Computed properties of Ti2GeO6 (C2/c)

The starting structure is a calculated one from the Alexandria database (agm005725855).

We optimised the atoms and lattice with plane-wave PBEsol in our DFT code, keeping the symmetry. We then ran the hybrid HSE06 (our DFT code) and r2SCAN (VASP) on the result. For comparison we relaxed it with the machine-learned potential MACE-MPA-0.

Computing times, on virtual CPUs of a shared AMD EPYC server
Method | k-points | One run
PBEsol (our DFT code) | 4×4×4 | 51 s on 1 CPU
r2SCAN (VASP) | 4×4×4 | not given
HSE06 (our DFT code) | 3×3×3 | 62 s on 2 CPUs
HSEsol (VASP) | 3×3×3 | not given
MACE-MPA-0 | n/a | under 1 s on 1 CPU
One run is the wall time to compute the 18-atom cell from scratch, at fixed geometry with those k-points, plus any analysis of its bands, orbitals and charges, which differs between methods. Semilocal runs correct the energies, forces and stresses of HSE06 (our DFT code) and HSEsol (VASP) for a coarse k-mesh, and a single run's time leaves them out.

The relaxed crystal lies within 0.1 Å of the higher symmetry Ibam. In a test of crystals so near a higher symmetry, about one in twenty had stopped over 1 meV per atom short of its minimum. The HSE06 k-mesh is coarse, which can put its gap about 0.05 eV off.

data_Ti2GeO6
_symmetry_space_group_name_H-M 'C2/c'
_symmetry_Int_Tables_number 15
_cell_length_a 11.531
_cell_length_b 12.282
_cell_length_c 5.899
_cell_angle_alpha 90
_cell_angle_beta 120.68
_cell_angle_gamma 90
loop_
_atom_site_label
_atom_site_fract_x
_atom_site_fract_y
_atom_site_fract_z
O1 0.1014 0.1699 0.5233
O2 0.1016 0.3337 0.1797
O3 0.2533 0.4915 0.0501
Ti1 0.2518 0.4163 0.313
Ge1 0 0.2518 0.25

Ti has 4 O at 1.79 to 1.81 Å; Ge has 4 O at 1.75 Å.

Property | Method and value
Band gap (eV) | PBEsol gives 3.83, HSE06 gives 5.57, r2SCAN gives 4.33
Formation energy (eV/atom) | PBEsol gives −2.558, MACE-MPA-0 gives −2.713
Volume per atom (Å³) | PBEsol gives 19.96, MACE-MPA-0 gives 20.13
Harmonic-mean electron mass (m_e) | HSE06 gives 1.525, r2SCAN gives 1.779
Highest TO phonon at Γ (cm⁻¹) | PBEsol gives 987, MACE-MPA-0 gives 916

In PBEsol the gap is direct; the valence edge is mainly O p; the conduction edge is mainly Ti d. The force field rigid-ion Morse has no result, as it relaxes the crystal to another structure.

At 0 K, PBEsol finds it unstable against strain.